Computed properties of Ta4Pd3Pt3 (Cmmm)

Ta4Pd3Pt3 was modelled from Ta2Pd3 (I4/mmm) by replacing 50% of the Pd by Pt in an ordered pattern.

r2SCAN: meta-GGA DFT (our DFT code), gave the structure
HSE06: hybrid DFT (our DFT code), relaxed for itself
PBEsol: plane-wave DFT (our DFT code), relaxed for itself
MACE-MPA-0: machine-learned potential, relaxed for itself

Computing times, on virtual CPUs of a shared AMD EPYC server
Method | k-points | One run
r2SCAN (our DFT code) | 7×8×7 | 2.2 min on 1 CPU
PBEsol (our DFT code) | 7×8×7 | 56 s on 1 CPU
r2SCAN+SOC (our DFT code) | 7×8×7 | 84 s on 4 CPUs
HSE06 (our DFT code) | 7×8×7 | 90 s on 12 CPUs
MACE-MPA-0 | n/a | under 1 s on 1 CPU
One run is the wall time to compute the 10-atom cell from scratch, at fixed geometry with those k-points, plus any analysis of its bands, orbitals and charges, which differs between methods.

HSE06 tends to make a metal's bands too wide and its moments too large, so a GGA is often nearer to measurement. The density of states is a broadened average over interpolated bands, and can be 20% or more from the value at the Fermi level itself.

Property | r2SCAN | HSE06 | PBEsol | MACE-MPA-0
Formation energy (eV/atom) | −0.497 | −0.569 | −0.500 | −0.494
Volume per atom (Å³) | 15.95 | 15.87 | 15.66 | 16.32
Bulk modulus (GPa) | n/a | 227 | 238 | 212
Density of states within 0.4 eV of E_F (states/eV per atom) | 0.64 | 0.52 | 0.66 | n/a
Shear modulus (GPa) | n/a | 93 | 95 | 68
Debye temperature from elasticity (K) | n/a | 309 | 313 | 268

It has no band gap in r2SCAN, and the states at the Fermi level are mainly Ta d and Pt d. It has none in HSE06 either. VdW-DF2 in the program VASP disagrees on the volume per atom, giving 17.72 Å³. The force field EAM has no result, as it relaxes the crystal to another structure.

At 0 K, r2SCAN finds no imaginary vibration at the zone centre. Its r2SCAN energy of mixing from Ta2Pd3 and Ta2Pt3 in the I4/mmm structure is −11 meV/atom.

The crystal is orthorhombic (Cmmm). Its primitive cell in fractional coordinates:
a, b, c = 4.004, 3.998, 10.162 Å; α, β, γ = 90°, 101.36°, 90°
Pt 0 0 0
Pt 0.3036 0.5 0.6072
Pt 0.6964 0.5 0.3928
Pd 0.5 0.5 0
Pd 0.8006 0 0.6013
Pd 0.1994 0 0.3987
Ta 0.6021 0 0.2042
Ta 0.1016 0.5 0.2032
Ta 0.8984 0.5 0.7968
Ta 0.3979 0 0.7958